Relaxed structures: TaSiC2

Biaxial strain was applied to TaSiC2 in the (0001) plane. Positive strain is tensile. Indices refer to the conventional cell of the ordered crystal (P3m1). The atoms and the rest of the lattice relaxed, so that the only stress is the imposed one.

TaSiC2 (P3m1), +1% biaxial strain in the (0001) plane, relaxed in PBEsol (GPAW):
{"group": "P3m1", "cell": {"a": 3.245, "c": 16.201}, "sites": [["C", "1a", 0, 0, 0.4562], ["C", "1a", 0, 0, 0.7882], ["C", "1b", "1/3", "2/3", 0.1227], ["C", "1b", "1/3", "2/3", 0.6077], ["C", "1c", "2/3", "1/3", 0.3029], ["C", "1c", "2/3", "1/3", 0.9742], ["Si", "1a", 0, 0, 0.3371], ["Si", "1b", "1/3", "2/3", 0.0012], ["Si", "1b", "1/3", "2/3", 0.4919], ["Ta", "1a", 0, 0, 0.6616], ["Ta", "1c", "2/3", "1/3", 0.1716], ["Ta", "1c", "2/3", "1/3", 0.8385]]}

TaSiC2 (P3m1), +2% biaxial strain in the (0001) plane, relaxed in PBEsol (GPAW):
{"group": "P3m1", "cell": {"a": 3.278, "c": 16.071}, "sites": [["C", "1a", 0, 0, 0.4565], ["C", "1a", 0, 0, 0.7892], ["C", "1b", "1/3", "2/3", 0.1231], ["C", "1b", "1/3", "2/3", 0.6088], ["C", "1c", "2/3", "1/3", 0.3026], ["C", "1c", "2/3", "1/3", 0.9744], ["Si", "1a", 0, 0, 0.3364], ["Si", "1b", "1/3", "2/3", 0.0009], ["Si", "1b", "1/3", "2/3", 0.4921], ["Ta", "1a", 0, 0, 0.6615], ["Ta", "1c", "2/3", "1/3", 0.1704], ["Ta", "1c", "2/3", "1/3", 0.8378]]}

TaSiC2 (P3m1), +3% biaxial strain in the (0001) plane, relaxed in PBEsol (GPAW):
{"group": "P3m1", "cell": {"a": 3.31, "c": 15.934}, "sites": [["C", "1a", 0, 0, 0.4569], ["C", "1a", 0, 0, 0.7903], ["C", "1b", "1/3", "2/3", 0.1234], ["C", "1b", "1/3", "2/3", 0.6099], ["C", "1c", "2/3", "1/3", 0.3021], ["C", "1c", "2/3", "1/3", 0.9747], ["Si", "1a", 0, 0, 0.3358], ["Si", "1b", "1/3", "2/3", 0.0007], ["Si", "1b", "1/3", "2/3", 0.4924], ["Ta", "1a", 0, 0, 0.6614], ["Ta", "1c", "2/3", "1/3", 0.1691], ["Ta", "1c", "2/3", "1/3", 0.8371]]}

TaSiC2 (P3m1), +3% biaxial strain in the (0001) plane, other dimensions held, relaxed in PBEsol (GPAW):
{"group": "P3m1", "cell": {"a": 3.31, "c": 16.328}, "sites": [["C", "1a", 0, 0, 0.4567], ["C", "1a", 0, 0, 0.7888], ["C", "1b", "1/3", "2/3", 0.1235], ["C", "1b", "1/3", "2/3", 0.6093], ["C", "1c", "2/3", "1/3", 0.3021], ["C", "1c", "2/3", "1/3", 0.973], ["Si", "1a", 0, 0, 0.3371], ["Si", "1b", "1/3", "2/3", 0.0012], ["Si", "1b", "1/3", "2/3", 0.493], ["Ta", "1a", 0, 0, 0.6618], ["Ta", "1c", "2/3", "1/3", 0.1706], ["Ta", "1c", "2/3", "1/3", 0.8367]]}
